Orthorhombic Ti6W5Al from first principles

This crystal was modelled from Ta6W5Ru (Immm) by replacing Ta by Ti, then replacing Ru by Al.

r2SCAN: meta-GGA DFT (VASP), gave the structure
PBEsol: plane-wave DFT (Quantum ESPRESSO), relaxed for itself
SevenNet-l3i5: machine-learned potential, relaxed for itself

Computing times, on virtual CPUs of a shared Intel Xeon server
Method | k-points | One run
r2SCAN (VASP) | 7×7×7 | not given
r2SCAN (GPAW) | 7×7×7 | 37 min on 8 CPUs
PBEsol (Quantum ESPRESSO) | 7×7×7 | not given
SevenNet-l3i5 | n/a | under 1 s on 1 CPU
One run is the wall time to compute the 12-atom cell from scratch, at fixed geometry with those k-points, plus any analysis of its bands, orbitals and charges, which differs between methods.

The density of states is a broadened average over interpolated bands, and can be 20% or more from the value at the Fermi level itself.

The crystal is orthorhombic (Immm). Its primitive cell in POSCAR format:
Ti6W5Al
1.0
-4.5469 0 0
0 6.3214 0
2.2734 -3.1607 -6.6823
Al Ti W
1 6 5
Direct
0.5 0.5 0
0 0.2391 0
0 0.7609 0
0.672 0.929 0.344
0.328 0.071 0.656
0.672 0.4149 0.344
0.328 0.5851 0.656
0.5 0 0
0.8344 0.8344 0.6689
0.1656 0.1656 0.3311
0.167 0.667 0.334
0.833 0.333 0.666

Method | Formation energy (eV/atom) | Volume per atom (Å³) | Bulk modulus (GPa) | Density of states within 0.4 eV of E_F (states/eV per atom)
r2SCAN | −0.022 | 16.01 | n/a | 1.07
PBEsol | −0.048 | 15.57 | n/a | 1.11
SevenNet-l3i5 | −0.217 | 16.02 | 187 | n/a

It has no band gap in r2SCAN, and the states at the Fermi level are mainly W d and Ti d.

At 0 K, SevenNet-l3i5 finds no imaginary vibration in a supercell of 48 atoms.